Relaxed structures: CrNi7

In CrNi7, one Ni atom in 28 (next to 12 Ni) was replaced by Co, Pd or Ag. All runs used one cell of 32 atoms, in which the atoms and the lattice relaxed.

CrNi7 (Fm-3m), spin-polarized, relaxed in r2SCAN:
{"group": "Fm-3m", "cell": {"a": 7.015}, "sites": [["Cr", "4a", 0, 0, 0], ["Ni", "4b", 0, 0, 0.5], ["Ni", "24d", 0, 0.25, 0.25]]}

Co substituting for Ni (next to 12 Ni) in CrNi7 (Fm-3m), 1 in 28, spin-polarized, relaxed in r2SCAN:
{"group": "Pm-3m", "cell": {"a": 7.016}, "sites": [["Co", "1b", 0.5, 0.5, 0.5], ["Cr", "1a", 0, 0, 0], ["Cr", "3c", 0, 0.5, 0.5], ["Ni", "3d", 0, 0, 0.5], ["Ni", "12i", 0, 0.25, 0.25], ["Ni", "12j", 0.2504, 0.2504, 0.5]]}

Co substituting for Ni (next to 12 Ni) in CrNi7 (Fm-3m), 1 in 28, spin-polarized, relaxed in PBEsol:
{"group": "Pm-3m", "cell": {"a": 6.959}, "sites": [["Co", "1b", 0.5, 0.5, 0.5], ["Cr", "1a", 0, 0, 0], ["Cr", "3c", 0, 0.5, 0.5], ["Ni", "3d", 0, 0, 0.5], ["Ni", "12i", 0, 0.2499, 0.2499], ["Ni", "12j", 0.2506, 0.2506, 0.5]]}

Pd substituting for Ni (next to 12 Ni) in CrNi7 (Fm-3m), 1 in 28, spin-polarized, relaxed in r2SCAN:
{"group": "Pm-3m", "cell": {"a": 7.05}, "sites": [["Cr", "1a", 0, 0, 0], ["Cr", "3c", 0, 0.5, 0.5], ["Ni", "3d", 0, 0, 0.5], ["Ni", "12i", 0, 0.2491, 0.2491], ["Ni", "12j", 0.2453, 0.2453, 0.5], ["Pd", "1b", 0.5, 0.5, 0.5]]}

Pd substituting for Ni (next to 12 Ni) in CrNi7 (Fm-3m), 1 in 28, spin-polarized, relaxed in PBEsol:
{"group": "Pm-3m", "cell": {"a": 6.99}, "sites": [["Cr", "1a", 0, 0, 0], ["Cr", "3c", 0, 0.5, 0.5], ["Ni", "3d", 0, 0, 0.5], ["Ni", "12i", 0, 0.2489, 0.2489], ["Ni", "12j", 0.2454, 0.2454, 0.5], ["Pd", "1b", 0.5, 0.5, 0.5]]}

Ag substituting for Ni (next to 12 Ni) in CrNi7 (Fm-3m), 1 in 28, spin-polarized, relaxed in r2SCAN:
{"group": "Pm-3m", "cell": {"a": 7.063}, "sites": [["Ag", "1b", 0.5, 0.5, 0.5], ["Cr", "1a", 0, 0, 0], ["Cr", "3c", 0, 0.5, 0.5], ["Ni", "3d", 0, 0, 0.5], ["Ni", "12i", 0, 0.2491, 0.2491], ["Ni", "12j", 0.2429, 0.2429, 0.5]]}

Ag substituting for Ni (next to 12 Ni) in CrNi7 (Fm-3m), 1 in 28, spin-polarized, relaxed in PBEsol:
{"group": "Pm-3m", "cell": {"a": 7.001}, "sites": [["Ag", "1b", 0.5, 0.5, 0.5], ["Cr", "1a", 0, 0, 0], ["Cr", "3c", 0, 0.5, 0.5], ["Ni", "3d", 0, 0, 0.5], ["Ni", "12i", 0, 0.2485, 0.2485], ["Ni", "12j", 0.2432, 0.2432, 0.5]]}
